Relaxed structures: AlVC2

One point defect at a time was put into AlVC2: C vacancy (next to 1 Al and 3 V); Al-on-V antisite (5-fold site). The perfect cell has 32 atoms. Its lattice was held, and the atoms relaxed.

A neutral C vacancy (next to 1 Al and 3 V) in AlVC2 (P3m1), 32-atom cell, relaxed in PBE (VASP):
{"group": "P3m1", "cell": {"a": 6.759, "c": 9.224}, "sites": [["Al", "1a", 0, 0, 0.9414], ["Al", "1c", "2/3", "1/3", 0.1975], ["Al", "3d", 0.0002, 0.5001, 0.9449], ["Al", "3d", 0.1654, 0.3307, 0.1975], ["C", "1b", "1/3", "2/3", 0.2527], ["C", "1c", "2/3", "1/3", 0.4963], ["C", "1c", "2/3", "1/3", 0.9627], ["C", "3d", 0.0109, 0.5054, 0.7193], ["C", "3d", 0.1635, 0.3269, 0.4967], ["C", "3d", 0.165, 0.3301, 0.9626], ["C", "3d", 0.3342, 0.1671, 0.2506], ["V", "1b", "1/3", "2/3", 0.4527], ["V", "1c", "2/3", "1/3", 0.7276], ["V", "3d", 0.1686, 0.3373, 0.7305], ["V", "3d", 0.3328, 0.1664, 0.4508]]}

A neutral Al-on-V antisite (5-fold site) in AlVC2 (P3m1), 32-atom cell, relaxed in PBE (VASP):
{"group": "P3m1", "cell": {"a": 6.759, "c": 9.224}, "sites": [["Al", "1a", 0, 0, 0.1956], ["Al", "1a", 0, 0, 0.7205], ["Al", "1b", "1/3", "2/3", 0.9479], ["Al", "3d", 0.3297, 0.1648, 0.9474], ["Al", "3d", 0.5008, 0.0017, 0.1989], ["C", "1a", 0, 0, 0.4874], ["C", "1a", 0, 0, 0.968], ["C", "1b", "1/3", "2/3", 0.7187], ["C", "1c", "2/3", "1/3", 0.2544], ["C", "3d", 0.0014, 0.5007, 0.4888], ["C", "3d", 0.1673, 0.3346, 0.2503], ["C", "3d", 0.3482, 0.1741, 0.7189], ["C", "3d", 0.5004, 0.0007, 0.9663], ["V", "1c", "2/3", "1/3", 0.456], ["V", "3d", 0.1661, 0.3321, 0.4492], ["V", "3d", 0.5017, 0.0034, 0.7334]]}
